Relaxed structures: Ga2AlN3

One point defect at a time was put into Ga2AlN3: N vacancy (site 2 of 6); Ga vacancy (site 4 of 4). The perfect cell has 48 atoms. Its lattice was held, and the atoms relaxed.

A neutral N vacancy (site 2 of 6) in Ga2AlN3 (P3m1), 48-atom cell, spin-polarized, relaxed in PBEsol (VASP):
{"group": "P3m1", "cell": {"a": 6.317, "c": 15.367}, "sites": [["Al", "1a", 0, 0, 0.0076], ["Al", "1c", "2/3", "1/3", 0.1634], ["Al", "3d", 0.167, 0.3339, 0.1617], ["Al", "3d", 0.5006, 0.0012, 0.002], ["Ga", "1a", 0, 0, 0.3291], ["Ga", "1a", 0, 0, 0.6675], ["Ga", "1c", "2/3", "1/3", 0.4981], ["Ga", "1c", "2/3", "1/3", 0.8368], ["Ga", "3d", 0.0001, 0.5001, 0.6677], ["Ga", "3d", 0.1662, 0.3324, 0.8375], ["Ga", "3d", 0.1668, 0.3336, 0.4982], ["Ga", "3d", 0.5002, 0.0004, 0.3286], ["N", "1a", 0, 0, 0.456], ["N", "1a", 0, 0, 0.7949], ["N", "1c", "2/3", "1/3", 0.2865], ["N", "1c", "2/3", "1/3", 0.6255], ["N", "1c", "2/3", "1/3", 0.9643], ["N", "3d", 0.0001, 0.5001, 0.4558], ["N", "3d", 0.0004, 0.5002, 0.7953], ["N", "3d", 0.166, 0.3321, 0.9659], ["N", "3d", 0.166, 0.3321, 0.2852], ["N", "3d", 0.1667, 0.3334, 0.6255], ["N", "3d", 0.5008, 0.0016, 0.125]]}

A neutral Ga vacancy (site 4 of 4) in Ga2AlN3 (P3m1), 48-atom cell, spin-polarized, relaxed in PBEsol (VASP):
{"group": "P3m1", "cell": {"a": 6.317, "c": 15.367}, "sites": [["Al", "1a", 0, 0, 0.1608], ["Al", "1b", "1/3", "2/3", 0.0029], ["Al", "3d", 0.0001, 0.5, 0.1632], ["Al", "3d", 0.3355, 0.1678, 0.0013], ["Ga", "1a", 0, 0, 0.4985], ["Ga", "1b", "1/3", "2/3", 0.3286], ["Ga", "1b", "1/3", "2/3", 0.6669], ["Ga", "3d", 0.0003, 0.5001, 0.4976], ["Ga", "3d", 0.0048, 0.5024, 0.8385], ["Ga", "3d", 0.3324, 0.1662, 0.3285], ["Ga", "3d", 0.334, 0.167, 0.6678], ["N", "1a", 0, 0, 0.2853], ["N", "1a", 0, 0, 0.626], ["N", "1a", 0, 0, 0.9789], ["N", "1b", "1/3", "2/3", 0.126], ["N", "1b", "1/3", "2/3", 0.4553], ["N", "1b", "1/3", "2/3", 0.7943], ["N", "3d", 0.0008, 0.5004, 0.624], ["N", "3d", 0.0011, 0.5006, 0.9653], ["N", "3d", 0.3328, 0.1664, 0.4558], ["N", "3d", 0.3355, 0.1677, 0.1259], ["N", "3d", 0.3617, 0.1809, 0.792], ["N", "3d", 0.5001, 0.0001, 0.2866]]}
